Computed properties of BaSrHf2O6 (Cmmm)

This crystal was modelled from SrHfO3 (P4/mbm) by replacing 50% of the Sr by Ba in an ordered pattern.

How was it computed?
The geometry is from PBE (ABINIT, 42 Ha cutoff) under symmetry constraints. Single-point runs followed with the hybrid HSE06 (our DFT code). Values from the machine-learned potential SevenNet-l3i5 follow a separate relaxation.

Computing times, on virtual CPUs of a shared Intel Xeon (Granite Rapids) server
Method | k-points | One run
PBE (ABINIT) | 5×5×6 | not given
r2SCAN (our DFT code) | 5×5×6 | 36 s on 1 CPU
HSE06 (our DFT code) | 3×3×4 | 3.8 min on 1 CPU
SevenNet-l3i5 | n/a | under 1 s on 1 CPU
One run is the wall time to compute the 10-atom cell from scratch, at fixed geometry with those k-points, plus any analysis of its bands, orbitals and charges, which differs between methods.

A machine-learned potential finds that this structure, once disturbed, distorts and gains at least 5 meV per atom.

Where are the atoms?
data_BaSrHf2O6
_symmetry_space_group_name_H-M 'Cmmm'
_symmetry_Int_Tables_number 65
_cell_length_a 8.284
_cell_length_b 8.329
_cell_length_c 4.181
_cell_angle_alpha 90
_cell_angle_beta 90
_cell_angle_gamma 90
loop_
_atom_site_label
_atom_site_fract_x
_atom_site_fract_y
_atom_site_fract_z
O1 0.2181 0 0.5
O2 0 0.2762 0.5
O3 0.25 0.25 0
Ba1 0 0.5 0
Sr1 0 0 0
Hf1 0.25 0.25 0.5

Hf has 6 O at 2.08 to 2.10 Å.

What does the calculation predict?
Property | PBE | HSE06 | SevenNet-l3i5
Band gap (eV) | 3.66 | 5.16 | n/a
Formation energy (eV/atom) | −3.320 | n/a | −3.374
Volume per atom (Å³) | 14.42 | n/a | 14.49
Bulk modulus (GPa) | n/a | n/a | 153

In PBE the gap is indirect.

What is known of its stability?
At 0 K, PBE in our DFT code finds a vibration that is very soft or unstable, though r2SCAN in our DFT code finds no imaginary vibration at the zone centre.